Relaxed structures: VTaC2

In VTaC2, one Ta atom in 7 was replaced by Ti, Nb or W. All runs used one cell of 28 atoms, in which the atoms and the lattice relaxed.

VTaC2 (R-3m), relaxed in PBE (VASP):
{"group": "R-3m", "cell": {"a": 3.078, "c": 14.885}, "sites": [["C", "6c", 0, 0, 0.2459], ["Ta", "3a", 0, 0, 0], ["V", "3b", 0, 0, 0.5]]}

Ti substituting for Ta in VTaC2 (R-3m), 1 in 7, relaxed in PBE (VASP):
{"group": "R-3", "cell": {"a": 8.113, "c": 14.876}, "sites": [["C", "6c", 0, 0, 0.2461], ["C", "18f", 0.0471, 0.2356, 0.9131], ["C", "18f", 0.0477, 0.2379, 0.4211], ["Ta", "18f", 0.0495, 0.2411, 0.6671], ["Ti", "3a", 0, 0, 0], ["V", "3b", 0, 0, 0.5], ["V", "18f", 0.0475, 0.234, 0.1652]]}

Nb substituting for Ta in VTaC2 (R-3m), 1 in 7, relaxed in PBE (VASP):
{"group": "R-3", "cell": {"a": 8.143, "c": 14.887}, "sites": [["C", "6c", 0, 0, 0.246], ["C", "18f", 0.0475, 0.8097, 0.4208], ["C", "18f", 0.0476, 0.8087, 0.9122], ["Nb", "3a", 0, 0, 0], ["Ta", "18f", 0.048, 0.809, 0.6669], ["V", "3b", 0, 0, 0.5], ["V", "18f", 0.0475, 0.8111, 0.1661]]}

W substituting for Ta in VTaC2 (R-3m), 1 in 7, relaxed in PBE (VASP):
{"group": "R-3", "cell": {"a": 8.133, "c": 14.853}, "sites": [["C", "6c", 0, 0, 0.2465], ["C", "18f", 0.0465, 0.8101, 0.9126], ["C", "18f", 0.0474, 0.8098, 0.4208], ["Ta", "18f", 0.0487, 0.8086, 0.6673], ["V", "3b", 0, 0, 0.5], ["V", "18f", 0.0476, 0.8142, 0.1652], ["W", "3a", 0, 0, 0]]}
